Relaxed structures: SiC

Biaxial strain was applied to SiC in the (100) plane. Positive strain is tensile. The atoms and the rest of the lattice relaxed, so that the only stress is the imposed one.

SiC (Imm2), -1.6% biaxial strain in the (100) plane, relaxed in r2SCAN (VASP):
{"group": "Imm2", "cell": {"a": 3.106, "b": 9.238, "c": 4.428}, "sites": [["C", "2a", 0, 0, 0.9465], ["C", "4d", 0, 0.1525, 0.7759], ["Si", "2b", 0, 0.5, 0.6897], ["Si", "4d", 0, 0.3171, 0.031]]}

SiC (Imm2), -1.6% biaxial strain in the (100) plane, relaxed in PBEsol (VASP):
{"group": "Imm2", "cell": {"a": 3.103, "b": 9.205, "c": 4.432}, "sites": [["C", "2a", 0, 0, 0.0564], ["C", "4d", 0, 0.151, 0.2233], ["Si", "2b", 0, 0.5, 0.3109], ["Si", "4d", 0, 0.316, 0.9681]]}

SiC (Imm2), -0.8% biaxial strain in the (100) plane, relaxed in r2SCAN (VASP):
{"group": "Imm2", "cell": {"a": 3.099, "b": 9.313, "c": 4.464}, "sites": [["C", "2a", 0, 0, 0.054], ["C", "4d", 0, 0.1525, 0.2235], ["Si", "2b", 0, 0.5, 0.3103], ["Si", "4d", 0, 0.3172, 0.9694]]}

SiC (Imm2), -0.8% biaxial strain in the (100) plane, relaxed in PBEsol (VASP):
{"group": "Imm2", "cell": {"a": 3.094, "b": 9.28, "c": 4.468}, "sites": [["C", "2a", 0, 0, 0.057], ["C", "4d", 0, 0.151, 0.2226], ["Si", "2b", 0, 0.5, 0.3108], ["Si", "4d", 0, 0.3161, 0.9685]]}

SiC (Imm2), +0.8% biaxial strain in the (100) plane, relaxed in r2SCAN (VASP):
{"group": "Imm2", "cell": {"a": 3.087, "b": 9.464, "c": 4.536}, "sites": [["C", "2a", 0, 0, 0.9454], ["C", "4d", 0, 0.1527, 0.7774], ["Si", "2b", 0, 0.5, 0.6897], ["Si", "4d", 0, 0.3175, 0.0301]]}

SiC (Imm2), +0.8% biaxial strain in the (100) plane, relaxed in PBEsol (VASP):
{"group": "Imm2", "cell": {"a": 3.08, "b": 9.429, "c": 4.541}, "sites": [["C", "2a", 0, 0, 0.0579], ["C", "4d", 0, 0.151, 0.2214], ["Si", "2b", 0, 0.5, 0.3109], ["Si", "4d", 0, 0.3163, 0.9692]]}

SiC (Imm2), +1.6% biaxial strain in the (100) plane, relaxed in r2SCAN (VASP):
{"group": "Imm2", "cell": {"a": 3.081, "b": 9.539, "c": 4.572}, "sites": [["C", "2a", 0, 0, 0.0549], ["C", "4d", 0, 0.1529, 0.2223], ["Si", "2b", 0, 0.5, 0.3105], ["Si", "4d", 0, 0.3177, 0.97]]}

SiC (Imm2), +1.6% biaxial strain in the (100) plane, relaxed in PBEsol (VASP):
{"group": "Imm2", "cell": {"a": 3.074, "b": 9.504, "c": 4.577}, "sites": [["C", "2a", 0, 0, 0.0583], ["C", "4d", 0, 0.151, 0.2209], ["Si", "2b", 0, 0.5, 0.3111], ["Si", "4d", 0, 0.3164, 0.9694]]}

SiC (Imm2), +1.6% biaxial strain in the (100) plane, other dimensions held, relaxed in r2SCAN (VASP):
{"group": "Imm2", "cell": {"a": 3.092, "b": 9.539, "c": 4.572}, "sites": [["C", "2a", 0, 0, 0.0546], ["C", "4d", 0, 0.1528, 0.2224], ["Si", "2b", 0, 0.5, 0.3105], ["Si", "4d", 0, 0.3177, 0.97]]}

SiC (Imm2), +1.6% biaxial strain in the (100) plane, other dimensions held, relaxed in PBEsol (VASP):
{"group": "Imm2", "cell": {"a": 3.087, "b": 9.504, "c": 4.577}, "sites": [["C", "2a", 0, 0, 0.9419], ["C", "4d", 0, 0.151, 0.7789], ["Si", "2b", 0, 0.5, 0.6888], ["Si", "4d", 0, 0.3165, 0.0307]]}
